Relaxed structures: ZnSiO3

A uniaxial stress strained ZnSiO3 along [001]. Positive strain is tensile. Indices refer to the conventional cell of the ordered crystal (Cm). The atoms and the rest of the lattice relaxed, so that the only stress is the imposed one.

ZnSiO3 (Cm), -2% uniaxial strain along [001], relaxed in PBEsol:
{"group": "Cm", "cell": {"a": 12.21, "b": 2.795, "c": 6.072, "beta": 105.77}, "sites": [["O", "2a", 0.0021, 0.5, 0.708], ["O", "2a", 0.1469, 0, 0.1401], ["O", "2a", 0.1822, 0, 0.5292], ["O", "2a", 0.321, 0.5, 0.3755], ["O", "2a", 0.3259, 0.5, 0.9422], ["O", "2a", 0.4832, 0, 0.252], ["Si", "2a", 0.1762, 0.5, 0.3252], ["Si", "2a", 0.4033, 0.5, 0.2048], ["Zn", "2a", 0.1041, 0, 0.7973], ["Zn", "2a", 0.3551, 0, 0.7257]]}

ZnSiO3 (Cm), -1% uniaxial strain along [001], relaxed in PBEsol:
{"group": "Cm", "cell": {"a": 12.066, "b": 2.801, "c": 6.134, "beta": 106.58}, "sites": [["O", "2a", 0.0147, 0.5, 0.7443], ["O", "2a", 0.1739, 0, 0.0571], ["O", "2a", 0.1794, 0, 0.6273], ["O", "2a", 0.3178, 0.5, 0.4726], ["O", "2a", 0.3556, 0.5, 0.8605], ["O", "2a", 0.4971, 0, 0.2928], ["Si", "2a", 0.0964, 0, 0.7938], ["Si", "2a", 0.3264, 0, 0.6769], ["Zn", "2a", 0.145, 0.5, 0.2731], ["Zn", "2a", 0.3936, 0.5, 0.2017]]}

ZnSiO3 (Cm), +1% uniaxial strain along [001], relaxed in PBEsol:
{"group": "Cm", "cell": {"a": 11.893, "b": 2.806, "c": 6.258, "beta": 107.89}, "sites": [["O", "2a", 0.0046, 0.5, 0.7067], ["O", "2a", 0.1402, 0, 0.1394], ["O", "2a", 0.183, 0, 0.5244], ["O", "2a", 0.3202, 0.5, 0.3671], ["O", "2a", 0.3254, 0.5, 0.943], ["O", "2a", 0.4869, 0, 0.2597], ["Si", "2a", 0.1708, 0.5, 0.3211], ["Si", "2a", 0.4031, 0.5, 0.2063], ["Zn", "2a", 0.1102, 0, 0.8029], ["Zn", "2a", 0.3556, 0, 0.7294]]}

ZnSiO3 (Cm), +2% uniaxial strain along [001], relaxed in PBEsol:
{"group": "Cm", "cell": {"a": 11.835, "b": 2.807, "c": 6.32, "beta": 108.46}, "sites": [["O", "2a", 0.0054, 0.5, 0.7071], ["O", "2a", 0.1384, 0, 0.1397], ["O", "2a", 0.1837, 0, 0.5231], ["O", "2a", 0.3201, 0.5, 0.3644], ["O", "2a", 0.3247, 0.5, 0.9427], ["O", "2a", 0.4871, 0, 0.2607], ["Si", "2a", 0.17, 0.5, 0.3206], ["Si", "2a", 0.4026, 0.5, 0.2056], ["Zn", "2a", 0.1119, 0, 0.8057], ["Zn", "2a", 0.3561, 0, 0.7304]]}

ZnSiO3 (Cm), +2% uniaxial strain along [001], other dimensions held, relaxed in PBEsol:
{"group": "Cm", "cell": {"a": 11.986, "b": 2.805, "c": 6.321, "beta": 107.58}, "sites": [["O", "2a", 0.0038, 0.5, 0.7082], ["O", "2a", 0.141, 0, 0.1415], ["O", "2a", 0.1841, 0, 0.5236], ["O", "2a", 0.3204, 0.5, 0.3641], ["O", "2a", 0.3262, 0.5, 0.9432], ["O", "2a", 0.4855, 0, 0.2578], ["Si", "2a", 0.173, 0.5, 0.3221], ["Si", "2a", 0.4028, 0.5, 0.204], ["Zn", "2a", 0.1083, 0, 0.8053], ["Zn", "2a", 0.3551, 0, 0.7302]]}
